Relaxed structures: Ag5InSnSb

One point defect at a time was put into Ag5InSnSb: Sn-on-In antisite; Sb-on-In antisite. The perfect cell has 32 atoms. Its lattice was held, and the atoms relaxed.

Ag5InSnSb (Pmm2), relaxed in PBEsol (VASP):
{"group": "Pmm2", "cell": {"a": 4.839, "b": 6.221, "c": 5.2}, "sites": [["Ag", "1c", 0.5, 0, 0.3214], ["Ag", "2g", 0, 0.2444, 0.1627], ["Ag", "2h", 0.5, 0.2404, 0.8443], ["In", "1b", 0, 0.5, 0.6926], ["Sb", "1a", 0, 0, 0.6555], ["Sn", "1d", 0.5, 0.5, 0.3166]]}

A neutral Sn-on-In antisite in Ag5InSnSb (Pmm2), 32-atom cell, relaxed in PBEsol (VASP):
{"group": "Imm2", "cell": {"a": 9.679, "b": 12.442, "c": 10.4}, "sites": [["Ag", "4d", 0, 0.1239, 0.082], ["Ag", "4d", 0, 0.1274, 0.5817], ["Ag", "4d", 0, 0.364, 0.0825], ["Ag", "4d", 0, 0.3738, 0.5814], ["Ag", "8e", 0.2493, 0.2536, 0.6614], ["Ag", "8e", 0.2495, 0.1374, 0.4223], ["Ag", "8e", 0.2499, 0.1238, 0.9215], ["In", "2a", 0, 0, 0.3495], ["In", "2a", 0, 0, 0.8412], ["In", "2b", 0, 0.5, 0.3443], ["Sb", "4d", 0, 0.246, 0.8257], ["Sb", "4d", 0, 0.2512, 0.3288], ["Sn", "2b", 0, 0.5, 0.854], ["Sn", "4c", 0.246, 0.5, 0.1512], ["Sn", "4c", 0.2491, 0, 0.1618]]}

A neutral Sb-on-In antisite in Ag5InSnSb (Pmm2), 32-atom cell, relaxed in PBEsol (VASP):
{"group": "Imm2", "cell": {"a": 9.679, "b": 12.442, "c": 10.4}, "sites": [["Ag", "4d", 0, 0.1252, 0.082], ["Ag", "4d", 0, 0.1288, 0.5814], ["Ag", "4d", 0, 0.3659, 0.0857], ["Ag", "4d", 0, 0.3741, 0.5803], ["Ag", "8e", 0.2491, 0.2538, 0.6606], ["Ag", "8e", 0.2496, 0.1376, 0.4216], ["Ag", "8e", 0.25, 0.1242, 0.9207], ["In", "2a", 0, 0, 0.3504], ["In", "2a", 0, 0, 0.8447], ["In", "2b", 0, 0.5, 0.3444], ["Sb", "2b", 0, 0.5, 0.8599], ["Sb", "4d", 0, 0.2461, 0.8244], ["Sb", "4d", 0, 0.2508, 0.3272], ["Sn", "4c", 0.2479, 0, 0.1612], ["Sn", "4c", 0.2496, 0.5, 0.1522]]}
